Cr4OSe3Cl4 (Pmm2)

This crystal was built from Cr4OS3Br4 (Pmm2; itself made from CrSBr by substitution) by replacing Br by Cl, then replacing S by Se.

rev-vdW-DF2: plane-wave DFT (VASP), gave the structure

Computing times, on virtual CPUs of a shared server
Method | k-points | One run
rev-vdW-DF2 (VASP) | 9×7×2 | 3.3 min on 16 CPUs
HSEsol (VASP) | 5×4×1 | 13 min on 16 CPUs
One run is the wall time to compute the 12-atom cell from scratch, at fixed geometry with those k-points, plus any analysis of its bands, orbitals and charges, which differs between methods.

A machine-learned potential finds that this structure, once disturbed, distorts and gains at least 68 meV per atom. The density of states is a broadened average over interpolated bands, and can be 20% or more from the value at the Fermi level itself. The orbitals' densities at the program's own Fermi level add up to more than the rev-vdW-DF2 density of states. Two such values in three are over 10% too low, and some by half. The spins were started parallel, and another order may lie lower.

Property | rev-vdW-DF2
Formation energy (eV/atom) | −0.897
Spin moment per atom (μB) | 1.00
Volume per atom (Å³) | 20.03
Density of states within 0.4 eV of E_F (states/eV per atom) | 0.30

It has no band gap in rev-vdW-DF2, and the states at the Fermi level are mainly Cr d.

The crystal is orthorhombic (Pmm2). Its primitive cell in POSCAR format:
Cr4OSe3Cl4
1.0
3.3754 0 0
0 4.9361 0
0 0 14.4249
O Se Cr Cl
1 3 4 4
Direct
0 0 0.0334
0.5 0.5 0.4513
0.5 0.5 0.9374
0 0 0.5476
0.5 0 0.421
0 0.5 0.0611
0.5 0 0.9589
0 0.5 0.5778
0 0 0.3081
0.5 0.5 0.1742
0 0 0.8383
0.5 0.5 0.6908